Relaxed structures: GaAlN2

Biaxial strain was applied to GaAlN2 in the (0001) plane. Positive strain is tensile. The atoms and the rest of the lattice relaxed, so that the only stress is the imposed one.

GaAlN2 (P3m1), -3% biaxial strain in the (0001) plane, relaxed in PBE (VASP):
{"group": "P3m1", "cell": {"a": 3.078, "c": 15.628}, "sites": [["Al", "1a", 0, 0, 0.5049], ["Al", "1a", 0, 0, 0.829], ["Al", "1c", "2/3", "1/3", 0.6671], ["Ga", "1a", 0, 0, 0.1676], ["Ga", "1c", "2/3", "1/3", 0.3388], ["Ga", "1c", "2/3", "1/3", 0.9965], ["N", "1a", 0, 0, 0.2932], ["N", "1a", 0, 0, 0.6265], ["N", "1a", 0, 0, 0.9504], ["N", "1c", "2/3", "1/3", 0.1222], ["N", "1c", "2/3", "1/3", 0.4651], ["N", "1c", "2/3", "1/3", 0.7886]]}

GaAlN2 (P3m1), -1.5% biaxial strain in the (0001) plane, relaxed in PBE (VASP):
{"group": "P3m1", "cell": {"a": 3.125, "c": 15.518}, "sites": [["Al", "1a", 0, 0, 0.5044], ["Al", "1a", 0, 0, 0.8284], ["Al", "1c", "2/3", "1/3", 0.6665], ["Ga", "1a", 0, 0, 0.1668], ["Ga", "1c", "2/3", "1/3", 0.3381], ["Ga", "1c", "2/3", "1/3", 0.9958], ["N", "1a", 0, 0, 0.2939], ["N", "1a", 0, 0, 0.6272], ["N", "1a", 0, 0, 0.9511], ["N", "1c", "2/3", "1/3", 0.1228], ["N", "1c", "2/3", "1/3", 0.4658], ["N", "1c", "2/3", "1/3", 0.7892]]}

GaAlN2 (P3m1), +1.5% biaxial strain in the (0001) plane, relaxed in PBE (VASP):
{"group": "P3m1", "cell": {"a": 3.221, "c": 15.293}, "sites": [["Al", "1a", 0, 0, 0.5035], ["Al", "1a", 0, 0, 0.8271], ["Al", "1c", "2/3", "1/3", 0.6654], ["Ga", "1a", 0, 0, 0.1654], ["Ga", "1c", "2/3", "1/3", 0.3369], ["Ga", "1c", "2/3", "1/3", 0.9942], ["N", "1a", 0, 0, 0.2954], ["N", "1a", 0, 0, 0.6284], ["N", "1a", 0, 0, 0.9522], ["N", "1c", "2/3", "1/3", 0.1241], ["N", "1c", "2/3", "1/3", 0.4672], ["N", "1c", "2/3", "1/3", 0.7902]]}

GaAlN2 (P3m1), +3% biaxial strain in the (0001) plane, relaxed in PBE (VASP):
{"group": "P3m1", "cell": {"a": 3.268, "c": 15.177}, "sites": [["Al", "1a", 0, 0, 0.5031], ["Al", "1a", 0, 0, 0.8264], ["Al", "1c", "2/3", "1/3", 0.6648], ["Ga", "1a", 0, 0, 0.1648], ["Ga", "1c", "2/3", "1/3", 0.3364], ["Ga", "1c", "2/3", "1/3", 0.9935], ["N", "1a", 0, 0, 0.2961], ["N", "1a", 0, 0, 0.629], ["N", "1a", 0, 0, 0.9526], ["N", "1c", "2/3", "1/3", 0.1247], ["N", "1c", "2/3", "1/3", 0.4679], ["N", "1c", "2/3", "1/3", 0.7906]]}

GaAlN2 (P3m1), +3% biaxial strain in the (0001) plane, other dimensions held, relaxed in PBE (VASP):
{"group": "P3m1", "cell": {"a": 3.268, "c": 15.406}, "sites": [["Al", "1a", 0, 0, 0.5035], ["Al", "1a", 0, 0, 0.827], ["Al", "1c", "2/3", "1/3", 0.6654], ["Ga", "1a", 0, 0, 0.1653], ["Ga", "1c", "2/3", "1/3", 0.3368], ["Ga", "1c", "2/3", "1/3", 0.994], ["N", "1a", 0, 0, 0.2955], ["N", "1a", 0, 0, 0.6285], ["N", "1a", 0, 0, 0.9522], ["N", "1c", "2/3", "1/3", 0.1242], ["N", "1c", "2/3", "1/3", 0.4673], ["N", "1c", "2/3", "1/3", 0.7903]]}
